Crystal record: Ga8Te2SeS5 (P3m1)

Ga8Te2SeS5 was derived from Ga4TeSe3 (P3m1; itself made from GaSe by substitution) by replacing 83.3% of the Se by S in an ordered pattern. Its cell repeats the parent's along one axis only, so it is a superlattice, whose gap and energy can be far from those of a well-mixed alloy.

How was it computed?
The geometry is from PBE+D3(BJ) (420 eV cutoff) under symmetry constraints. Values from the machine-learned potential PET-OMat-S+D3(BJ) follow a separate relaxation.

Computing times, on virtual CPUs of a shared Intel Xeon (Granite Rapids) server
Method | k-points | One run
PBE+D3(BJ) | 8×8×1 | 4 min on 1 CPU
r2SCAN+D4 | 8×8×1 | 91 s on 1 CPU
PET-OMat-S+D3(BJ) | n/a | under 1 s on 1 CPU
One run is the wall time to compute the 16-atom cell from scratch, at fixed geometry with those k-points, plus any analysis of its bands, orbitals and charges, which differs between methods.

Spin-orbit coupling is left out of the properties listed below, though the crystal holds Te. The formation energy's elemental references include the S8 molecule.

Where are the atoms?
The crystal is trigonal (P3m1). Its primitive cell in extended XYZ format, in Å:
16
Lattice="3.7468 0 0 -1.8734 3.2448 0 0 0 31.4592" pbc="T T T"
Ga 0 2.163 1.078
Ga 0 2.163 16.688
Ga 0 2.163 14.253
Ga 0 2.163 30.102
Ga 0 0 6.776
Ga 0 0 22.392
Ga 0 0 9.23
Ga 0 0 24.839
S 0 0 13.234
S 0 0 29.082
S 1.873 1.082 10.232
S 1.873 1.082 5.756
S 1.873 1.082 21.372
Se 1.873 1.082 26.02
Te 0 0 2.505
Te 0 0 18.116

What is known of its stability?
At 0 K, PET-OMat-S+D3(BJ) finds no imaginary vibration in a supercell of 64 atoms.

What does the calculation predict?
Property | Method and value
Band gap (eV) | PBE+D3(BJ) gives 0.12
Formation energy (eV/atom) | PBE+D3(BJ) gives −0.554, PET-OMat-S+D3(BJ) gives −0.547
Volume per atom (Å³) | PBE+D3(BJ) gives 23.90, PET-OMat-S+D3(BJ) gives 23.80
Bulk modulus (GPa) | PET-OMat-S+D3(BJ) gives 31

The PBE+D3(BJ) gap is so narrow that the bands may be crossed or inverted. r2SCAN+D4 in a DFT program disagrees on the band gap, giving 0.52 eV.